Relaxed structures: RhIn

The amount of Si in RhIn was varied, by putting it in place of one In atom in cells of 54, 32 and 16 atoms. In each cell the atoms and the lattice relaxed.

RhIn (Pm-3m), relaxed in rSCAN (GPAW):
{"group": "Pm-3m", "cell": {"a": 3.211}, "sites": [["In", "1b", 0.5, 0.5, 0.5], ["Rh", "1a", 0, 0, 0]]}

Si substituting for In in RhIn (Pm-3m), 3.7% Si, relaxed in r2SCAN (our DFT code):
{"group": "Pm-3m", "cell": {"a": 9.589}, "sites": [["In", "6e", 0, 0, 0.3372], ["In", "8g", 0.3319, 0.3319, 0.3319], ["In", "12i", 0, 0.3317, 0.3317], ["Rh", "1b", 0.5, 0.5, 0.5], ["Rh", "6f", 0.1669, 0.5, 0.5], ["Rh", "8g", 0.1557, 0.1557, 0.1557], ["Rh", "12j", 0.1679, 0.1679, 0.5], ["Si", "1a", 0, 0, 0]]}

Si substituting for In in RhIn (Pm-3m), 3.7% Si, relaxed in PBEsol (our DFT code):
{"group": "Pm-3m", "cell": {"a": 9.545}, "sites": [["In", "6e", 0, 0, 0.3375], ["In", "8g", 0.3318, 0.3318, 0.3318], ["In", "12i", 0, 0.3316, 0.3316], ["Rh", "1b", 0.5, 0.5, 0.5], ["Rh", "6f", 0.1668, 0.5, 0.5], ["Rh", "8g", 0.1556, 0.1556, 0.1556], ["Rh", "12j", 0.168, 0.168, 0.5], ["Si", "1a", 0, 0, 0]]}

Si substituting for In in RhIn (Pm-3m), 3.7% Si, relaxed in HSE06 (our DFT code):
{"group": "Pm-3m", "cell": {"a": 9.568}, "sites": [["In", "6e", 0, 0, 0.3369], ["In", "8g", 0.332, 0.332, 0.332], ["In", "12i", 0, 0.332, 0.332], ["Rh", "1b", 0.5, 0.5, 0.5], ["Rh", "6f", 0.167, 0.5, 0.5], ["Rh", "8g", 0.156, 0.156, 0.156], ["Rh", "12j", 0.1677, 0.1677, 0.5], ["Si", "1a", 0, 0, 0]]}

Si substituting for In in RhIn (Pm-3m), 3.7% Si, relaxed in HISS (our DFT code):
{"group": "Pm-3m", "cell": {"a": 9.524}, "sites": [["In", "6e", 0, 0, 0.3368], ["In", "8g", 0.3321, 0.3321, 0.3321], ["In", "12i", 0, 0.3321, 0.3321], ["Rh", "1b", 0.5, 0.5, 0.5], ["Rh", "6f", 0.167, 0.5, 0.5], ["Rh", "8g", 0.1562, 0.1562, 0.1562], ["Rh", "12j", 0.1676, 0.1676, 0.5], ["Si", "1a", 0, 0, 0]]}

Si substituting for In in RhIn (Pm-3m), 6.25% Si, relaxed in r2SCAN (our DFT code):
{"group": "Fm-3m", "cell": {"a": 12.765}, "sites": [["In", "4a", 0, 0, 0], ["In", "8c", 0.25, 0.25, 0.25], ["In", "24d", 0, 0.25, 0.25], ["In", "24e", 0, 0, 0.2469], ["Rh", "32f", 0.1175, 0.1175, 0.3825], ["Rh", "32f", 0.1266, 0.1266, 0.1266], ["Si", "4b", 0, 0, 0.5]]}

Si substituting for In in RhIn (Pm-3m), 6.25% Si, relaxed in PBEsol (our DFT code):
{"group": "Fm-3m", "cell": {"a": 12.707}, "sites": [["In", "4a", 0, 0, 0], ["In", "8c", 0.25, 0.25, 0.25], ["In", "24d", 0, 0.25, 0.25], ["In", "24e", 0, 0, 0.2468], ["Rh", "32f", 0.1175, 0.1175, 0.3825], ["Rh", "32f", 0.1266, 0.1266, 0.1266], ["Si", "4b", 0, 0, 0.5]]}

Si substituting for In in RhIn (Pm-3m), 6.25% Si, relaxed in HSE06 (our DFT code):
{"group": "Fm-3m", "cell": {"a": 12.736}, "sites": [["In", "4a", 0, 0, 0], ["In", "8c", 0.25, 0.25, 0.25], ["In", "24d", 0, 0.25, 0.25], ["In", "24e", 0, 0, 0.2469], ["Rh", "32f", 0.1174, 0.1174, 0.3826], ["Rh", "32f", 0.1266, 0.1266, 0.1266], ["Si", "4b", 0, 0, 0.5]]}

Si substituting for In in RhIn (Pm-3m), 6.25% Si, relaxed in HISS (our DFT code):
{"group": "Fm-3m", "cell": {"a": 12.678}, "sites": [["In", "4a", 0, 0, 0], ["In", "8c", 0.25, 0.25, 0.25], ["In", "24d", 0, 0.25, 0.25], ["In", "24e", 0, 0, 0.247], ["Rh", "32f", 0.1176, 0.1176, 0.3824], ["Rh", "32f", 0.1266, 0.1266, 0.1266], ["Si", "4b", 0, 0, 0.5]]}

Si substituting for In in RhIn (Pm-3m), 12.5% Si, relaxed in r2SCAN (our DFT code):
{"group": "Pm-3m", "cell": {"a": 6.353}, "sites": [["In", "1b", 0.5, 0.5, 0.5], ["In", "3c", 0, 0.5, 0.5], ["In", "3d", 0, 0, 0.5], ["Rh", "8g", 0.2385, 0.2385, 0.2385], ["Si", "1a", 0, 0, 0]]}

Si substituting for In in RhIn (Pm-3m), 12.5% Si, relaxed in PBEsol (our DFT code):
{"group": "Pm-3m", "cell": {"a": 6.326}, "sites": [["In", "1b", 0.5, 0.5, 0.5], ["In", "3c", 0, 0.5, 0.5], ["In", "3d", 0, 0, 0.5], ["Rh", "8g", 0.2386, 0.2386, 0.2386], ["Si", "1a", 0, 0, 0]]}

Si substituting for In in RhIn (Pm-3m), 12.5% Si, relaxed in LDA (VASP):
{"group": "Pm-3m", "cell": {"a": 6.283}, "sites": [["In", "1b", 0.5, 0.5, 0.5], ["In", "3c", 0, 0.5, 0.5], ["In", "3d", 0, 0, 0.5], ["Rh", "8g", 0.239, 0.239, 0.239], ["Si", "1a", 0, 0, 0]]}

Si substituting for In in RhIn (Pm-3m), 12.5% Si, relaxed in rSCAN (GPAW):
{"group": "Pm-3m", "cell": {"a": 6.369}, "sites": [["In", "1b", 0.5, 0.5, 0.5], ["In", "3c", 0, 0.5, 0.5], ["In", "3d", 0, 0, 0.5], ["Rh", "8g", 0.2387, 0.2387, 0.2387], ["Si", "1a", 0, 0, 0]]}

Si substituting for In in RhIn (Pm-3m), 12.5% Si, relaxed in HSE06 (our DFT code):
{"group": "Pm-3m", "cell": {"a": 6.339}, "sites": [["In", "1b", 0.5, 0.5, 0.5], ["In", "3c", 0, 0.5, 0.5], ["In", "3d", 0, 0, 0.5], ["Rh", "8g", 0.2385, 0.2385, 0.2385], ["Si", "1a", 0, 0, 0]]}

Si substituting for In in RhIn (Pm-3m), 12.5% Si, relaxed in HISS (our DFT code):
{"group": "Pm-3m", "cell": {"a": 6.309}, "sites": [["In", "1b", 0.5, 0.5, 0.5], ["In", "3c", 0, 0.5, 0.5], ["In", "3d", 0, 0, 0.5], ["Rh", "8g", 0.2388, 0.2388, 0.2388], ["Si", "1a", 0, 0, 0]]}
